Relaxed structures: Sr2CuGe2

Films of Sr2CuGe2 were cut with (001) or (010) faces. Each has the bulk's composition, and bare surfaces. Indices refer to the conventional cell of the ordered crystal (C2/m). The in-plane lattice was held at the bulk's, and all atoms relaxed.

Sr2CuGe2 (C2/m), relaxed in PBEsol:
{"group": "C2/m", "cell": {"a": 11.398, "b": 4.359, "c": 11.041, "beta": 116.58}, "sites": [["Cu", "4i", 0.064, 0.5, 0.8183], ["Ge", "4i", 0.0439, 0, 0.9156], ["Ge", "4i", 0.1085, 0.5, 0.6141], ["Sr", "4i", 0.1005, 0, 0.3991], ["Sr", "4i", 0.2102, 0.5, 0.1507]]}

The (001) surface of Sr2CuGe2 (C2/m), 9.9 Å film, relaxed in r2SCAN:
10
Lattice="6.1704 0.0042 0 -1.5708 4.1089 0 0 0 20.8842" pbc="T T F"
Sr 0.5 2.546 6.274
Ge 3.487 1.333 6.775
Cu 2.066 0.79 8.568
Sr 3.68 3.762 9.025
Ge 0.606 2.586 9.42
Ge -0.74 2.072 11.464
Sr 2.356 0.9 11.86
Cu 3.97 3.872 12.316
Ge 2.548 3.329 14.109
Sr -0.635 2.112 14.61

The (001) surface of Sr2CuGe2 (C2/m), 9.9 Å film, relaxed in PBEsol:
10
Lattice="6.1016 -0.0006 0 -1.5564 4.0713 0 0 0 20.8842" pbc="T T F"
Sr 0.518 2.531 6.315
Ge 3.496 1.336 6.816
Cu 2.055 0.786 8.587
Sr 3.648 3.728 9.052
Ge 0.605 2.564 9.422
Ge -0.742 2.05 11.462
Sr 2.317 0.886 11.832
Cu 3.909 3.828 12.297
Ge 2.469 3.277 14.068
Sr -0.655 2.083 14.569

The (010) surface of Sr2CuGe2 (C2/m), 8.7 Å film, relaxed in r2SCAN:
40
Lattice="11.1516 0.0197 0 -5.1316 10.3254 0 0 0 19.5371" pbc="T T F"
Sr 4.873 3.999 6.266
Sr 1.147 6.346 6.266
Ge 6.244 1.024 6.491
Ge -0.224 9.321 6.491
Ge -1.486 4.676 6.637
Ge 7.506 5.669 6.637
Sr 0.429 2.14 6.691
Sr 5.591 8.205 6.691
Cu 8.563 0.62 6.841
Cu -2.543 9.726 6.841
Ge 2.337 4.052 8.33
Ge 3.683 6.293 8.33
Cu -0.147 4.587 8.65
Cu 6.167 5.758 8.65
Ge 9.948 0.36 8.766
Sr 3.992 1.109 8.803
Sr 7.973 2.966 8.77
Sr -1.953 7.379 8.77
Sr 2.028 9.236 8.803
Ge -3.928 9.985 8.766
Sr 4.594 4.073 10.735
Sr 1.426 6.272 10.735
Sr 0.613 2.216 10.767
Ge -1.362 4.823 10.771
Ge 7.382 5.523 10.771
Sr 5.407 8.129 10.767
Cu 8.733 0.595 10.887
Cu -2.713 9.75 10.887
Ge 6.249 1.13 11.207
Ge -0.229 9.215 11.207
Cu 0.023 4.563 12.696
Cu 5.997 5.782 12.696
Sr 8.156 3.042 12.846
Sr -2.136 7.303 12.846
Ge 10.072 0.506 12.9
Ge -4.052 9.839 12.9
Ge 2.342 4.158 13.046
Ge 3.678 6.187 13.046
Sr 3.712 1.183 13.271
Sr 2.307 9.162 13.271

The (010) surface of Sr2CuGe2 (C2/m), 8.7 Å film, relaxed in PBEsol:
40
Lattice="11.0416 -0.0008 0 -5.0998 10.1937 0 0 0 19.5371" pbc="T T F"
Sr 4.819 3.956 6.293
Sr 1.123 6.237 6.293
Ge 6.182 1.02 6.512
Ge -0.24 9.172 6.512
Ge -1.492 4.551 6.631
Ge 7.434 5.642 6.631
Sr 0.445 2.087 6.696
Sr 5.497 8.106 6.696
Cu 8.5 0.638 6.845
Cu -2.558 9.555 6.845
Ge 2.3 3.986 8.351
Ge 3.642 6.207 8.351
Cu -0.154 4.506 8.646
Cu 6.096 5.687 8.646
Ge 9.85 0.363 8.785
Sr 3.949 1.084 8.798
Sr 7.865 2.916 8.777
Sr -1.923 7.277 8.777
Sr 1.992 9.109 8.798
Ge -3.908 9.83 8.785
Sr 4.542 4.012 10.739
Sr 1.4 6.18 10.739
Sr 0.627 2.18 10.76
Ge -1.358 4.733 10.752
Ge 7.3 5.46 10.752
Sr 5.315 8.013 10.76
Cu 8.646 0.59 10.891
Cu -2.704 9.603 10.891
Ge 6.192 1.11 11.186
Ge -0.25 9.083 11.186
Cu -0.008 4.458 12.692
Cu 5.95 5.735 12.692
Sr 8.047 3.009 12.841
Sr -2.105 7.184 12.841
Ge 9.984 0.545 12.906
Ge -4.042 9.648 12.906
Ge 2.309 4.076 13.025
Ge 3.632 6.117 13.025
Sr 3.673 1.14 13.244
Sr 2.269 9.053 13.244
